Relaxed structures: TaNbVN3

One point defect at a time was put into TaNbVN3: V vacancy; V-on-Nb antisite; V-on-Ta antisite. The perfect cell has 30 atoms. Its lattice was held, and the atoms relaxed.

TaNbVN3 (Amm2), relaxed in PBE:
{"group": "Amm2", "cell": {"a": 2.822, "b": 2.905, "c": 14.975}, "sites": [["N", "2a", 0, 0, 0.2238], ["N", "2a", 0, 0, 0.5503], ["N", "2a", 0, 0, 0.8922], ["Nb", "2b", 0.5, 0, 0.1076], ["Ta", "2b", 0.5, 0, 0.7818], ["V", "2b", 0.5, 0, 0.4443]]}

A neutral V vacancy in TaNbVN3 (Amm2), 30-atom cell, relaxed in PBE:
29
Lattice="5.643 2.9047 0 2.8215 -5.8093 0 -2.8215 -1.4523 -7.4874" pbc="T T T"
V -1.426 -2.929 -6.613
V 1.426 -2.88 -6.613
V 4.314 -2.901 -6.641
V 1.329 -0.003 -6.641
N 2.822 -1.452 -5.861
N -0.078 -4.266 -5.843
N 2.91 -4.227 -5.842
N 0.078 -1.543 -5.843
N 2.733 1.322 -5.842
Ta 1.413 -4.344 -4.289
Ta 4.23 1.439 -4.289
Ta 4.232 -4.357 -4.206
Ta 1.415 -1.464 -4.199
Ta 4.229 -1.441 -4.199
N 5.649 -2.899 -3.372
N -0.006 -0.005 -3.372
N 0 -2.905 -3.342
N 2.817 -2.907 -3.333
N 2.826 0.002 -3.333
Nb 7.054 -2.905 -1.66
Nb 1.407 -2.905 -1.615
Nb 4.233 -2.938 -1.566
Nb 1.41 0.033 -1.566
Nb 4.236 0 -1.615
N 2.754 -4.36 -0.859
N 2.889 1.455 -0.859
N 5.648 -1.461 -0.751
N 5.638 1.461 -0.751
N 2.822 -1.452 -0.738

A neutral V-on-Nb antisite in TaNbVN3 (Amm2), 30-atom cell, relaxed in PBE:
30
Lattice="5.643 2.9047 0 2.8215 -5.8093 0 -2.8215 -1.4523 -7.4874" pbc="T T T"
V 1.411 -5.809 -6.654
V -1.415 -2.902 -6.656
V 1.415 -2.908 -6.656
V 4.234 -2.915 -6.672
V 1.409 0.01 -6.672
N 0.002 -4.36 -5.872
N 2.82 -4.358 -5.871
N 2.822 -1.452 -5.877
N -0.002 -1.449 -5.872
N 2.823 1.454 -5.871
Ta 1.412 -4.367 -4.204
Ta 4.232 -4.357 -4.213
Ta 1.409 -1.452 -4.218
Ta 4.234 -1.453 -4.218
Ta 4.231 1.462 -4.204
N 2.805 -5.81 -3.331
N 0 -2.905 -3.347
N 2.825 -2.906 -3.345
N 5.659 -2.904 -3.331
N 2.818 0.001 -3.345
Nb 1.411 -2.923 -1.607
Nb 4.257 -2.905 -1.611
V 7.054 -2.905 -1.608
Nb 1.386 0 -1.611
Nb 4.232 0.019 -1.607
N 2.799 -4.376 -0.77
N 5.665 -4.338 -0.77
N 2.822 -1.452 -0.761
N 5.669 -1.472 -0.769
N 5.617 1.472 -0.769

A neutral V-on-Ta antisite in TaNbVN3 (Amm2), 30-atom cell, relaxed in PBE:
30
Lattice="5.643 2.9047 0 2.8215 -5.8093 0 -2.8215 -1.4523 -7.4874" pbc="T T T"
V -1.408 -2.901 -6.652
V 4.232 -2.905 -6.652
V 1.408 -0.004 -6.652
V 1.41 -5.783 -6.637
V 1.412 -2.931 -6.637
N 0.038 -4.356 -5.853
N 2.783 -4.358 -5.853
N 5.631 -4.351 -5.865
N 0 -1.452 -5.867
N 2.833 -1.458 -5.865
V 1.411 -4.357 -4.219
Ta 4.198 -4.358 -4.221
Ta 1.415 -1.474 -4.216
Ta 4.267 -1.451 -4.221
Ta 4.228 1.474 -4.216
N 2.805 -5.804 -3.361
N 0.016 -2.91 -3.361
N 2.81 -2.911 -3.361
N 5.654 -2.898 -3.361
N 2.822 0 -3.362
Nb 1.411 -2.909 -1.632
Nb 4.232 -2.905 -1.615
Nb 7.054 -2.9 -1.632
Nb 1.41 0 -1.614
Nb 4.233 0 -1.614
N 2.82 -4.355 -0.754
N 5.646 -4.352 -0.753
N 2.819 -1.457 -0.753
N 5.644 -1.455 -0.754
N 5.643 1.452 -0.758
